Computed properties of GeTi2SnO8 (R3m)

GeTi2SnO8 was derived from GeSi3O8 (R3m; itself made from SiO2 by substitution) by replacing Si by Ti, then replacing 33.3% of the Ti by Sn in an ordered pattern.

We optimised the atoms and lattice with plane-wave PBEsol in VASP, keeping the symmetry. We then ran the hybrid HSE06 (VASP) and MS2 (GPAW) on the result. For comparison we relaxed it with the machine-learned potential MACE-MPA-0.

Computing times, on virtual CPUs of a shared server
Method | k-points | One run
PBEsol (VASP) | 5×5×5 | not given
MS2 (GPAW) | 5×5×5 | 63 min on 6 CPUs
HSE06 (VASP) | 3×3×3 | not given
MACE-MPA-0 | n/a | under 1 s on 1 CPU
One run is the wall time to compute the 12-atom cell from scratch, at fixed geometry with those k-points, plus any analysis of its bands, orbitals and charges, which differs between methods.

A machine-learned potential finds that this structure, once disturbed, distorts and gains at least 28 meV per atom.

Property | Method and value
Band gap (eV) | PBEsol gives 3.66, HSE06 gives 5.39, MS2 gives 4.07
Formation energy (eV/atom) | PBEsol gives −2.253, MACE-MPA-0 gives −2.362
Volume per atom (Å³) | PBEsol gives 24.48, MACE-MPA-0 gives 25.18
Harmonic-mean electron mass (m_e) | PBEsol gives 1.764

In PBEsol the gap is direct; the valence edge is mainly O p.

At 0 K, PBEsol finds it unstable, with imaginary vibration at the zone centre (down to 108i cm⁻¹).

The crystal is trigonal, R3m (No. 160, hexagonal axes), with a = 5.911 Å, c = 29.123 Å. Its sites are O 9b (0.3224, 0.1612, 0.1058), 3a (0, 0, 0.6813), 9b (0.1702, 0.3403, 0.2704), 3a (0, 0, 0.1911); Sn 3a (0, 0, 0.7467); Ti 3a (0, 0, 0.1283), 3a (0, 0, 0.2524); Ge 3a (0, 0, 0.6217). Ti has 4 O at 1.78 to 1.83 Å; Sn has 4 O at 1.90 to 1.92 Å; Ge has 4 O at 1.73 to 1.75 Å.